Relaxed structures: W3Ge2Si4

In W3Ge2Si4, one Si atom in 12 (next to 2 Ge, 3 Si and 5 W) was replaced by Al or Sb. All runs used one cell of 27 atoms, in which the atoms and the lattice relaxed.

Al substituting for Si (next to 2 Ge, 3 Si and 5 W) in W3Ge2Si4 (C2/m), 1 in 12, relaxed in PBE:
27
Lattice="-4.3377 -4.901 -0.0164 -4.3377 4.901 -0.0164 3.7427 0 -9.0847" pbc="T T T"
W -4.921 0 -9.114
Si -2.444 -3.273 -8.1
Si -2.415 0 -8.086
Si -2.444 3.273 -8.1
Si 0.008 -3.249 -7.147
Al 0.034 0 -7.132
Si 0.008 3.249 -7.147
W -6.137 0 -6.151
W -1.865 -1.654 -6.125
W -1.865 1.654 -6.125
Ge 0.656 -1.625 -5.098
Ge -3.683 0 -5.111
Ge 0.656 1.625 -5.098
Ge -1.25 -3.265 -4.009
Ge -1.251 0 -4.022
Ge -1.25 3.265 -4.009
W -3.096 -1.629 -2.974
W -7.438 0 -2.988
W -3.096 1.629 -2.974
Si -4.942 -3.271 -1.974
Si -4.943 0 -1.979
Si -4.942 3.271 -1.974
Si -2.487 -3.27 -1.013
Si -2.497 0 -0.999
Si -2.487 3.27 -1.013
W -4.356 -1.661 -0.051
W -4.356 1.661 -0.051

Sb substituting for Si (next to 2 Ge, 3 Si and 5 W) in W3Ge2Si4 (C2/m), 1 in 12, relaxed in PBE:
27
Lattice="-4.3639 -4.9404 -0.0151 -4.3639 4.9404 -0.0151 3.7682 0 -9.1518" pbc="T T T"
Si -2.395 -3.237 -8.21
Si -2.53 0 -8.187
Si -2.395 3.237 -8.21
Si 0.001 -3.3 -7.187
Sb 0.043 0 -7.163
Si 0.001 3.3 -7.187
W -1.894 -1.681 -6.184
W -6.153 0 -6.182
W -1.894 1.681 -6.184
Ge -3.698 0 -5.135
Ge -3.701 -3.239 -5.048
Ge -3.701 3.239 -5.048
Ge -5.621 -1.633 -4.045
Ge -1.271 0 -4.03
Ge -5.621 1.633 -4.045
W -3.111 -1.642 -2.981
W -7.488 0 -3.006
W -3.111 1.642 -2.981
Si -4.971 -3.303 -2.001
Si -4.966 0 -1.995
Si -4.971 3.303 -2.001
Si -2.505 -3.293 -1.042
Si -2.495 0 -1.039
Si -2.505 3.293 -1.042
W -4.374 -1.673 -0.067
W -4.374 1.673 -0.067
W -0.001 0 -0.005
